Relaxed structures: CdHfO3

Films of CdHfO3 with (11-20) faces were cut to different thicknesses. Each has the bulk's composition, and bare surfaces. Indices refer to the conventional cell of the ordered crystal (R3c). The in-plane lattice was held at the bulk's, and all atoms relaxed.

The (11-20) surface of CdHfO3 (R3c), 5.5 Å film, relaxed in PBEsol:
20
Lattice="7.978 0.0002 0 -0.3287 5.7469 0 0 0 18.0172" pbc="T T F"
O 4.832 3.074 6.667
O 0.503 4.956 6.875
Cd 6.739 3.923 7.077
O 3.186 0.761 7.195
Cd 3.005 4.231 7.276
O 7.165 1.464 7.642
Hf 5.131 1.424 7.791
Hf 1.254 0.857 7.886
O 1.604 2.873 8.419
O 4.826 5.174 8.498
O 4.99 2.301 9.519
O 1.769 0 9.598
Hf 1.09 3.73 10.132
Hf 4.967 4.297 10.226
O 7.001 4.337 10.375
Cd 3.169 1.358 10.741
O 3.022 3.635 10.822
Cd 6.904 1.049 10.94
O 0.668 2.082 11.142
O 4.996 0.2 11.35

The (11-20) surface of CdHfO3 (R3c), 8.3 Å film, relaxed in PBEsol:
30
Lattice="7.978 0.0002 0 -0.3287 5.7469 0 0 0 20.7791" pbc="T T F"
O 4.87 3.006 6.736
O 0.376 5.029 6.871
O 3.189 0.669 7.092
Cd 6.667 3.994 7.491
Cd 3.097 4.138 7.485
Hf 1.252 0.927 7.717
Hf 5.02 1.307 7.754
O 7.126 1.438 7.887
O 1.677 2.897 8.618
O 4.814 5.113 8.675
O 1.645 0.139 9.468
O 4.716 2.182 9.478
O 7.05 3.859 9.839
Cd 6.966 1.482 10.16
Hf 1.064 4.049 10.299
Hf 5.053 4.049 10.48
Cd 2.977 1.482 10.619
O 3.061 3.859 10.94
O 5.634 0.139 11.311
O 0.727 2.182 11.301
O 0.825 5.113 12.105
O 5.666 2.897 12.161
O 3.137 1.438 12.892
Hf 1.031 1.307 13.026
Hf 5.241 0.927 13.062
Cd 2.678 3.994 13.288
Cd 7.086 4.138 13.294
O 7.178 0.669 13.688
O 4.365 5.029 13.908
O 0.881 3.006 14.043

The (11-20) surface of CdHfO3 (R3c), 11.0 Å film, relaxed in PBEsol:
40
Lattice="7.978 0.0002 0 -0.3287 5.7469 0 0 0 23.541" pbc="T T F"
O 4.827 3.014 6.738
O 0.386 4.977 6.82
O 3.157 0.657 7.17
Cd 6.672 3.948 7.442
Cd 3.057 4.141 7.478
Hf 1.183 0.874 7.72
Hf 4.997 1.338 7.797
O 7.102 1.439 7.871
O 4.83 5.136 8.64
O 1.686 2.848 8.65
O 1.452 0.084 9.483
O 4.701 2.198 9.521
O 7.033 3.77 9.783
Cd 7.06 1.436 10.238
Hf 1.008 3.945 10.319
Hf 5.071 4.157 10.419
Cd 2.892 1.465 10.491
O 3.066 4.021 10.897
O 5.814 0.106 11.438
O 0.828 2.172 11.425
O 5.649 2.979 12.103
O 0.664 5.045 12.116
O 3.23 1.147 12.645
Hf 5.236 1.283 13.122
Cd 2.728 4.338 13.05
Hf 1.173 1.071 13.222
Cd 6.896 4.309 13.303
O 7.198 0.896 13.758
O 4.537 5.071 14.02
O 1.288 2.958 14.058
O 4.994 2.263 14.901
O 1.522 5.721 14.891
Hf 4.833 4.212 15.744
O 6.937 4.313 15.67
Hf 1.019 3.748 15.821
Cd 6.837 1.074 16.099
Cd 3.221 1.267 16.063
O 2.993 3.53 16.371
O 0.55 2.104 16.721
O 4.991 0.14 16.804
